Relaxed structures: CuInS2

In CuInS2, one Cu atom in 8 was replaced by Ni, Zn or Cd. All runs used one cell of 32 atoms, in which the atoms and the lattice relaxed.

Ni substituting for Cu in CuInS2 (P63/mmc), 1 in 8, spin-polarized, relaxed in PBE:
{"group": "P-6m2", "cell": {"a": 7.867, "c": 14.056}, "sites": [["Cu", "1c", "1/3", "2/3", 0], ["Cu", "3j", 0.3325, 0.1663, 0], ["Cu", "3k", 0.5003, 0.0007, 0.5], ["In", "2i", "2/3", "1/3", 0.2503], ["In", "6n", 0.1667, 0.3334, 0.25], ["Ni", "1b", 0, 0, 0.5], ["S", "2g", 0, 0, 0.3502], ["S", "2h", "1/3", "2/3", 0.1518], ["S", "6n", 0, 0.5, 0.3481], ["S", "6n", 0.3332, 0.1666, 0.1518]]}

Zn substituting for Cu in CuInS2 (P63/mmc), 1 in 8, relaxed in PBE:
{"group": "P-6m2", "cell": {"a": 7.931, "c": 14.079}, "sites": [["Cu", "1c", "1/3", "2/3", 0], ["Cu", "3j", 0.3291, 0.1646, 0], ["Cu", "3k", 0.0021, 0.501, 0.5], ["In", "2i", "2/3", "1/3", 0.2508], ["In", "6n", 0.1693, 0.3387, 0.2471], ["S", "2g", 0, 0, 0.3471], ["S", "2h", "1/3", "2/3", 0.1504], ["S", "6n", 0.0006, 0.5003, 0.3484], ["S", "6n", 0.3329, 0.1664, 0.152], ["Zn", "1b", 0, 0, 0.5]]}

Cd substituting for Cu in CuInS2 (P63/mmc), 1 in 8, relaxed in PBE:
{"group": "P-6m2", "cell": {"a": 7.922, "c": 14.191}, "sites": [["Cd", "1b", 0, 0, 0.5], ["Cu", "1c", "1/3", "2/3", 0], ["Cu", "3j", 0.3488, 0.1744, 0], ["Cu", "3k", 0.0085, 0.5042, 0.5], ["In", "2i", "2/3", "1/3", 0.2532], ["In", "6n", 0.1696, 0.3392, 0.2441], ["S", "2g", 0, 0, 0.3357], ["S", "2h", "1/3", "2/3", 0.1491], ["S", "6n", 0.0031, 0.5016, 0.3487], ["S", "6n", 0.3385, 0.1692, 0.1509]]}
